Hf6PtSn (P-3)

Hf6PtSn was derived from Hf6PtSn (Pm-3) by rearranging the Sn and Pt atoms into a pattern of space group P-3.

The geometry is from r2SCAN (VASP, 450 eV cutoff) under symmetry constraints. Values from PBEsol (VASP) and the machine-learned potential PET-MAD-S 1.6 follow a separate relaxation.

Computing times, on virtual CPUs of a shared AMD EPYC server
Method | k-points | One run
r2SCAN (VASP) | 5×5×4 | not given
r2SCAN (GPAW) | 5×5×4 | 38 min on 8 CPUs
PBEsol (VASP) | 5×5×4 | not given
r2SCAN-L (VASP) | 5×5×4 | not given
PET-MAD-S 1.6 | n/a | under 1 s on 1 CPU
One run is the wall time to compute the 24-atom cell from scratch, at fixed geometry with those k-points, plus any analysis of its bands, orbitals and charges, which differs between methods.

The density of states is a broadened average over interpolated bands, and can be 20% or more from the value at the Fermi level itself.

data_Hf6PtSn
_symmetry_space_group_name_H-M 'P-3'
_symmetry_Int_Tables_number 147
_cell_length_a 7.72
_cell_length_b 7.72
_cell_length_c 9.499
_cell_angle_alpha 90
_cell_angle_beta 90
_cell_angle_gamma 120
loop_
_atom_site_label
_atom_site_fract_x
_atom_site_fract_y
_atom_site_fract_z
Sn1 0.3333 0.6667 0.1697
Pt1 0 0 0.5
Hf1 0.426 0.0887 0.0902
Hf2 0.0786 0.4089 0.4221
Hf3 0.2566 0.2456 0.2602
Sn2 0 0 0
Pt2 0.6667 0.3333 0.3359

Property | Method and value
Formation energy (eV/atom) | r2SCAN gives −0.441, PBEsol gives −0.452, PET-MAD-S 1.6 gives −0.383
Volume per atom (Å³) | r2SCAN gives 20.43, PBEsol gives 19.88, PET-MAD-S 1.6 gives 20.53
Bulk modulus (GPa) | PET-MAD-S 1.6 gives 112
Density of states within 0.4 eV of E_F (states/eV per atom) | r2SCAN gives 0.78, PBEsol gives 0.83

It has no band gap in r2SCAN, and the states at the Fermi level are mainly Hf d.

At 0 K, PET-MAD-S 1.6 finds no imaginary vibration at the zone centre.